Relaxed structures: LiInAuSn

In LiInAuSn, every In atom was replaced by Zn, Ag or Cd. Each began in the structure of LiInAuSn, and the atoms and the lattice relaxed within its symmetry.

LiInAuSn (F-43m), unstable to distortion according to a learned potential, relaxed in LDA (GPAW):
{"group": "F-43m", "cell": {"a": 6.758}, "sites": [["Au", "4d", 0.25, 0.25, 0.75], ["In", "4b", 0, 0, 0.5], ["Li", "4c", 0.25, 0.25, 0.25], ["Sn", "4a", 0, 0, 0]]}

LiInAuSn (F-43m), unstable to distortion according to a learned potential, relaxed in r2SCAN+D3(BJ) (our DFT code):
{"group": "F-43m", "cell": {"a": 6.836}, "sites": [["Au", "4d", 0.25, 0.25, 0.75], ["In", "4b", 0, 0, 0.5], ["Li", "4c", 0.25, 0.25, 0.25], ["Sn", "4a", 0, 0, 0]]}

LiZnAuSn (F-43m), unstable to distortion according to a learned potential, relaxed in r2SCAN+D3(BJ) (our DFT code):
{"group": "F-43m", "cell": {"a": 6.484}, "sites": [["Au", "4d", 0.25, 0.25, 0.75], ["Li", "4c", 0.25, 0.25, 0.25], ["Sn", "4a", 0, 0, 0], ["Zn", "4b", 0, 0, 0.5]]}

LiAgAuSn (F-43m), unstable to distortion according to a learned potential, relaxed in PBEsol (our DFT code):
{"group": "F-43m", "cell": {"a": 6.547}, "sites": [["Ag", "4b", 0, 0, 0.5], ["Au", "4d", 0.25, 0.25, 0.75], ["Li", "4c", 0.25, 0.25, 0.25], ["Sn", "4a", 0, 0, 0]]}

LiAgAuSn (F-43m), unstable to distortion according to a learned potential, relaxed in LDA (GPAW):
{"group": "F-43m", "cell": {"a": 6.48}, "sites": [["Ag", "4b", 0, 0, 0.5], ["Au", "4d", 0.25, 0.25, 0.75], ["Li", "4c", 0.25, 0.25, 0.25], ["Sn", "4a", 0, 0, 0]]}

LiAgAuSn (F-43m), unstable to distortion according to a learned potential, relaxed in r2SCAN+D3(BJ) (our DFT code):
{"group": "F-43m", "cell": {"a": 6.55}, "sites": [["Ag", "4b", 0, 0, 0.5], ["Au", "4d", 0.25, 0.25, 0.75], ["Li", "4c", 0.25, 0.25, 0.25], ["Sn", "4a", 0, 0, 0]]}

LiCdAuSn (F-43m), unstable to distortion according to a learned potential, relaxed in r2SCAN+D3(BJ) (our DFT code):
{"group": "F-43m", "cell": {"a": 6.693}, "sites": [["Au", "4d", 0.25, 0.25, 0.75], ["Cd", "4b", 0, 0, 0.5], ["Li", "4c", 0.25, 0.25, 0.25], ["Sn", "4a", 0, 0, 0]]}

LiCdAuSn (F-43m), held on the lattice of LiInAuSn, relaxed in r2SCAN (our DFT code):
{"group": "F-43m", "cell": {"a": 6.889}, "sites": [["Au", "4d", 0.25, 0.25, 0.75], ["Cd", "4b", 0, 0, 0.5], ["Li", "4c", 0.25, 0.25, 0.25], ["Sn", "4a", 0, 0, 0]]}

LiCdAuSn (F-43m), held on the lattice of LiInAuSn, relaxed in PBEsol (our DFT code):
{"group": "F-43m", "cell": {"a": 6.836}, "sites": [["Au", "4d", 0.25, 0.25, 0.75], ["Cd", "4b", 0, 0, 0.5], ["Li", "4c", 0.25, 0.25, 0.25], ["Sn", "4a", 0, 0, 0]]}

LiCdAuSn (F-43m), held on the lattice of LiInAuSn, relaxed in LDA (GPAW):
{"group": "F-43m", "cell": {"a": 6.758}, "sites": [["Au", "4d", 0.25, 0.25, 0.75], ["Cd", "4b", 0, 0, 0.5], ["Li", "4c", 0.25, 0.25, 0.25], ["Sn", "4a", 0, 0, 0]]}

LiCdAuSn (F-43m), held on the lattice of LiInAuSn, relaxed in r2SCAN+D3(BJ) (our DFT code):
{"group": "F-43m", "cell": {"a": 6.836}, "sites": [["Au", "4d", 0.25, 0.25, 0.75], ["Cd", "4b", 0, 0, 0.5], ["Li", "4c", 0.25, 0.25, 0.25], ["Sn", "4a", 0, 0, 0]]}
